Relaxed structures: TaIr2Cu

In TaIr2Cu, a fraction x of the Cu atoms was replaced by Au. Every composition used one cell of 12 atoms with 3 of these sites, and the atoms and the lattice relaxed.

TaIr2Cu (Immm), relaxed in r2SCAN (our DFT code):
{"group": "Immm", "cell": {"a": 4.009, "b": 4.013, "c": 7.185}, "sites": [["Cu", "2c", 0, 0, 0.5], ["Ir", "4j", 0, 0.5, 0.25], ["Ta", "2a", 0, 0, 0]]}

TaIr2Cu (Immm), relaxed in PBEsol (our DFT code):
{"group": "Immm", "cell": {"a": 3.961, "b": 3.964, "c": 7.264}, "sites": [["Cu", "2c", 0, 0, 0.5], ["Ir", "4j", 0, 0.5, 0.25], ["Ta", "2a", 0, 0, 0]]}

TaIr2Cu (Immm), relaxed in GAM (VASP):
{"group": "Immm", "cell": {"a": 4.049, "b": 4.054, "c": 7.15}, "sites": [["Cu", "2c", 0, 0, 0.5], ["Ir", "4j", 0, 0.5, 0.2499], ["Ta", "2a", 0, 0, 0]]}

TaIr2Cu (Immm), relaxed in HSE06 (our DFT code):
{"group": "Immm", "cell": {"a": 4.035, "b": 4.04, "c": 7.072}, "sites": [["Cu", "2c", 0, 0, 0.5], ["Ir", "4j", 0, 0.5, 0.25], ["Ta", "2a", 0, 0, 0]]}

Ta3Ir6Cu2Au (Immm), relaxed in PBEsol (our DFT code):
{"group": "Immm", "cell": {"a": 3.982, "b": 7.389, "c": 11.944}, "sites": [["Au", "2d", 0, 0.5, 0], ["Cu", "4j", 0, 0.5, 0.3319], ["Ir", "4h", 0, 0.2602, 0.5], ["Ir", "8l", 0, 0.245, 0.169], ["Ta", "2a", 0, 0, 0], ["Ta", "4i", 0, 0, 0.3322]]}

Ta3Ir6Cu2Au (Immm), relaxed in GAM (VASP):
{"group": "Immm", "cell": {"a": 4.064, "b": 7.311, "c": 12.179}, "sites": [["Au", "2d", 0, 0.5, 0], ["Cu", "4j", 0, 0.5, 0.3304], ["Ir", "4h", 0, 0.2621, 0.5], ["Ir", "8l", 0, 0.2439, 0.169], ["Ta", "2a", 0, 0, 0], ["Ta", "4i", 0, 0, 0.3339]]}

Ta3Ir6Cu2Au (Immm), relaxed in HSE06 (our DFT code):
{"group": "Immm", "cell": {"a": 4.043, "b": 7.238, "c": 12.116}, "sites": [["Au", "2d", 0, 0.5, 0], ["Cu", "4j", 0, 0.5, 0.3309], ["Ir", "4h", 0, 0.2619, 0.5], ["Ir", "8l", 0, 0.2441, 0.1691], ["Ta", "2a", 0, 0, 0], ["Ta", "4i", 0, 0, 0.3336]]}

Ta3Ir6CuAu2 (Immm), relaxed in PBEsol (our DFT code):
{"group": "Immm", "cell": {"a": 3.999, "b": 7.51, "c": 12.0}, "sites": [["Au", "4j", 0, 0.5, 0.3345], ["Cu", "2d", 0, 0.5, 0], ["Ir", "4h", 0, 0.24, 0.5], ["Ir", "8l", 0, 0.2551, 0.1635], ["Ta", "2a", 0, 0, 0], ["Ta", "4i", 0, 0, 0.3347]]}

Ta3Ir6CuAu2 (Immm), relaxed in HSE06 (our DFT code):
{"group": "Immm", "cell": {"a": 4.047, "b": 7.397, "c": 12.133}, "sites": [["Au", "4j", 0, 0.5, 0.3354], ["Cu", "2d", 0, 0.5, 0], ["Ir", "4h", 0, 0.2381, 0.5], ["Ir", "8l", 0, 0.2558, 0.1635], ["Ta", "2a", 0, 0, 0], ["Ta", "4i", 0, 0, 0.3333]]}

TaIr2Au (Immm), relaxed in r2SCAN (our DFT code):
{"group": "Immm", "cell": {"a": 4.047, "b": 4.05, "c": 7.616}, "sites": [["Au", "2c", 0, 0, 0.5], ["Ir", "4j", 0, 0.5, 0.2501], ["Ta", "2a", 0, 0, 0]]}

TaIr2Au (Immm), relaxed in PBEsol (our DFT code):
{"group": "Immm", "cell": {"a": 4.013, "b": 4.016, "c": 7.633}, "sites": [["Au", "2c", 0, 0, 0.5], ["Ir", "4j", 0, 0.5, 0.25], ["Ta", "2a", 0, 0, 0]]}

TaIr2Au (Immm), relaxed in GAM (VASP):
{"group": "Immm", "cell": {"a": 4.071, "b": 4.075, "c": 7.644}, "sites": [["Au", "2c", 0, 0, 0.5], ["Ir", "4j", 0, 0.5, 0.25], ["Ta", "2a", 0, 0, 0]]}

TaIr2Au (Immm), relaxed in HSE06 (our DFT code):
{"group": "Immm", "cell": {"a": 4.048, "b": 4.052, "c": 7.553}, "sites": [["Au", "2c", 0, 0, 0.5], ["Ir", "4j", 0, 0.5, 0.2501], ["Ta", "2a", 0, 0, 0]]}
